Relaxed structures: CsHgInCl6

Films of CsHgInCl6 with (11-20) faces were cut to different thicknesses. Each has the bulk's composition, and bare surfaces. The in-plane lattice was held at the bulk's, and all atoms relaxed.

The (11-20) surface of CsHgInCl6 (P312), 6.8 Å film, relaxed in HSE06:
18
Lattice="7.7832 0 0 0 11.8374 0 0 0 19.0395" pbc="T T F"
Cl 5.844 3.297 5.944
Cl 5.126 8.259 6.976
Hg 4.783 1.804 7.38
Cl 6.475 11.475 7.922
Cl 3.12 0.121 7.997
Cs 7.202 5.705 8.124
Cl 2.38 3.771 8.22
In 4.601 9.939 8.561
Cl 2.381 8.899 9.207
Cl 5.402 2.981 9.833
In 3.182 4.02 10.478
Cl 5.403 9.69 10.82
Cs 0.581 11.624 10.916
Cl 4.663 6.039 11.043
Cl 1.308 5.556 11.118
Hg 3.001 7.723 11.66
Cl 2.657 2.34 12.064
Cl 1.939 9.215 13.095

The (11-20) surface of CsHgInCl6 (P312), 6.8 Å film, relaxed in PBEsol:
18
Lattice="7.6651 0 0 0 11.6938 0 0 0 19.0395" pbc="T T F"
Cl 5.737 3.3 6.008
Cl 5.097 8.127 6.993
Hg 4.68 1.83 7.472
Cl 6.377 11.371 7.928
Cl 3.019 0.123 8.04
Cl 2.374 3.713 8.22
Cs 7.071 5.589 8.193
In 4.522 9.817 8.547
Cl 2.3 8.75 9.148
Cl 5.365 2.903 9.891
In 3.143 3.97 10.492
Cl 5.291 9.56 10.82
Cs 0.594 11.436 10.847
Cl 4.647 5.97 11
Cl 1.289 5.524 11.112
Hg 2.985 7.677 11.567
Cl 2.568 2.28 12.047
Cl 1.928 9.147 13.031

The (11-20) surface of CsHgInCl6 (P312), 6.8 Å film, relaxed in r2SCAN:
18
Lattice="7.8279 0 0 0 11.7469 0 0 0 19.0395" pbc="T T F"
Cl 5.943 3.296 6.029
Cl 5.081 8.094 7.038
Hg 4.773 1.83 7.417
Cl 6.434 11.33 7.859
Cl 3.086 0.164 8.051
Cl 2.511 3.783 8.212
Cs 7.326 5.702 8.218
In 4.537 9.846 8.545
Cl 2.299 8.816 9.16
Cl 5.529 2.943 9.88
In 3.291 3.973 10.495
Cl 5.317 9.656 10.828
Cs 0.502 11.575 10.821
Cl 4.742 6.038 10.988
Cl 1.393 5.457 11.18
Hg 3.055 7.703 11.623
Cl 2.747 2.22 12.001
Cl 1.885 9.17 13.011

The (11-20) surface of CsHgInCl6 (P312), 10.1 Å film, relaxed in HSE06:
27
Lattice="7.7832 0 0 0 11.8374 0 0 0 22.4156" pbc="T T F"
Cl 5.004 8.592 6.046
Cl 6.058 3.657 6.494
Cl 6.823 11.656 7.581
Hg 4.92 2.022 7.728
In 5.07 9.98 7.919
Cl 3.423 0.053 7.967
Cs 0.264 5.987 8.205
Cl 2.926 3.77 8.896
Cl 2.969 8.743 9.141
Cl 6.363 8.935 9.7
Cl 5.588 2.159 10.379
Cl 5.556 5.718 10.723
In 3.892 3.821 11.208
Hg 3.892 7.728 11.208
Cs 0 11.629 11.208
Cl 2.227 5.718 11.693
Cl 2.195 2.159 12.036
Cl 1.421 8.935 12.716
Cl 4.814 8.743 13.275
Cl 4.857 3.77 13.519
Cs 7.52 5.987 14.21
Cl 4.361 0.053 14.448
In 2.713 9.98 14.497
Hg 2.863 2.022 14.688
Cl 0.961 11.656 14.835
Cl 1.726 3.657 15.922
Cl 2.78 8.592 16.37

The (11-20) surface of CsHgInCl6 (P312), 10.1 Å film, relaxed in PBEsol:
27
Lattice="7.6651 0 0 0 11.6938 0 0 0 22.4156" pbc="T T F"
Cl 5.19 8.367 6.209
Cl 6.102 3.6 6.574
Cl 6.784 11.517 7.731
Hg 4.906 2.008 7.806
Cl 3.381 0.056 7.971
In 5.019 9.841 8.016
Cs 0.234 5.967 8.278
Cl 2.936 3.749 8.866
Cl 2.909 8.627 9.101
Cl 6.238 8.826 9.883
Cl 5.54 2.141 10.43
Cl 5.522 5.671 10.8
In 3.833 3.797 11.208
Hg 3.833 7.667 11.208
Cs 0 11.507 11.208
Cl 2.143 5.671 11.615
Cl 2.125 2.141 11.986
Cl 1.427 8.826 12.533
Cl 4.756 8.627 13.314
Cl 4.729 3.749 13.549
Cs 7.431 5.967 14.138
Cl 4.284 0.056 14.445
In 2.646 9.841 14.4
Hg 2.76 2.008 14.609
Cl 0.881 11.517 14.684
Cl 1.563 3.6 15.842
Cl 2.475 8.367 16.206

The (11-20) surface of CsHgInCl6 (P312), 10.1 Å film, relaxed in r2SCAN:
27
Lattice="7.8279 0 0 0 11.7469 0 0 0 22.4156" pbc="T T F"
Cl 5.253 8.401 6.192
Cl 6.2 3.634 6.574
Cl 6.874 11.547 7.663
Hg 4.967 2.022 7.758
Cl 3.452 0.052 7.974
In 5.099 9.885 7.999
Cs 0.271 6.041 8.261
Cl 2.992 3.776 8.864
Cl 2.978 8.644 9.085
Cl 6.327 8.893 9.876
Cl 5.606 2.125 10.425
Cl 5.608 5.673 10.753
In 3.914 3.801 11.208
Hg 3.914 7.683 11.208
Cs 0 11.585 11.208
Cl 2.22 5.673 11.662
Cl 2.222 2.125 11.99
Cl 1.501 8.893 12.539
Cl 4.85 8.644 13.331
Cl 4.836 3.776 13.551
Cs 7.557 6.041 14.155
Cl 4.376 0.052 14.442
In 2.729 9.885 14.417
Hg 2.861 2.022 14.658
Cl 0.954 11.547 14.752
Cl 1.628 3.634 15.841
Cl 2.575 8.401 16.224

The (11-20) surface of CsHgInCl6 (P312), 13.5 Å film, relaxed in HSE06:
36
Lattice="7.7832 0 0 0 11.8374 0 0 0 25.7917" pbc="T T F"
Cl 4.895 8.433 6.1
Cl 5.186 3.849 6.537
Cl 6.145 11.684 7.41
Hg 4.286 1.992 7.626
Cl 2.804 0.038 7.752
In 4.489 9.899 7.903
Cs 7.453 6.261 7.955
Cl 2.511 8.728 8.913
Cl 1.902 3.631 9.119
Cl 5.891 9.123 9.766
Cl 4.933 2.207 10.251
Cl 4.797 5.73 10.325
Cs 0.187 11.821 10.483
In 3.219 3.81 11.19
Hg 3.752 7.716 11.331
Cl 1.931 5.732 12.145
Cl 2.926 9.717 12.443
Cl 1.987 2.085 12.459
Cl 4.857 3.798 13.349
Cl 5.796 8.004 13.333
Cl 5.852 11.651 13.647
Hg 4.032 1.797 14.461
In 4.564 9.729 14.602
Cs 7.597 5.902 15.309
Cl 2.85 8.125 15.54
Cl 2.987 11.649 15.467
Cl 1.892 3.204 16.026
Cl 5.881 9.55 16.673
Cl 5.273 2.809 16.879
Cs 0.33 0.342 17.836
In 3.295 3.98 17.889
Cl 4.98 5.956 18.04
Hg 3.497 7.911 18.166
Cl 1.638 5.765 18.382
Cl 2.597 9.767 19.254
Cl 2.888 2.514 19.692

The (11-20) surface of CsHgInCl6 (P312), 13.5 Å film, relaxed in PBEsol:
36
Lattice="7.6651 0 0 0 11.6938 0 0 0 25.7917" pbc="T T F"
Cl 4.776 8.298 6.258
Cl 5.011 3.853 6.691
Cl 6 11.592 7.533
Hg 4.141 2.006 7.829
Cl 2.65 0.023 7.857
Cs 7.275 6.185 8.04
In 4.353 9.805 8.024
Cl 2.381 8.59 9.052
Cl 1.861 3.477 9.225
Cl 5.757 9.024 9.881
Cl 4.728 5.614 10.275
Cl 4.882 2.062 10.374
Cs 0.185 0.005 10.546
In 3.227 3.767 11.267
Hg 3.653 7.628 11.333
Cl 1.889 5.725 12.138
Cl 2.839 9.699 12.451
Cl 1.988 2.045 12.565
Cl 5.677 7.892 13.226
Cl 4.826 3.852 13.34
Cl 5.776 11.572 13.654
Hg 4.012 1.781 14.458
In 4.438 9.613 14.525
Cs 7.48 5.852 15.246
Cl 2.783 7.909 15.418
Cl 2.937 11.461 15.517
Cl 1.908 3.177 15.911
Cl 5.804 9.324 16.567
Cl 5.285 2.743 16.74
Cs 0.39 0.338 17.751
In 3.312 3.958 17.768
Cl 5.015 5.87 17.935
Hg 3.524 7.853 17.963
Cl 1.665 5.745 18.259
Cl 2.655 9.7 19.101
Cl 2.889 2.451 19.534

The (11-20) surface of CsHgInCl6 (P312), 13.5 Å film, relaxed in r2SCAN:
36
Lattice="7.8279 0 0 0 11.7469 0 0 0 25.7917" pbc="T T F"
Cl 4.928 8.284 6.261
Cl 5.263 3.87 6.724
Cl 6.172 11.597 7.449
Cl 2.81 0.024 7.825
Hg 4.292 2.006 7.75
In 4.51 9.832 7.995
Cs 7.579 6.231 8.138
Cl 2.499 8.637 9.006
Cl 1.973 3.485 9.188
Cl 5.879 9.104 9.899
Cl 4.826 5.653 10.247
Cl 5.009 2.074 10.37
Cs 0.233 0.032 10.491
In 3.344 3.785 11.237
Hg 3.734 7.666 11.343
Cl 1.948 5.734 12.092
Cl 2.923 9.775 12.438
Cl 2.084 2.06 12.531
Cl 5.744 7.933 13.261
Cl 4.905 3.902 13.353
Cl 5.88 11.608 13.7
Hg 4.094 1.793 14.449
In 4.484 9.658 14.555
Cs 7.595 5.905 15.301
Cl 2.819 7.947 15.422
Cl 3.002 11.526 15.545
Cl 1.949 3.231 15.893
Cl 5.855 9.358 16.604
Cl 5.329 2.763 16.785
Cs 0.249 0.358 17.654
In 3.318 3.959 17.797
Cl 5.018 5.898 17.967
Hg 3.536 7.88 18.041
Cl 1.656 5.723 18.343
Cl 2.565 9.743 19.067
Cl 2.9 2.411 19.531
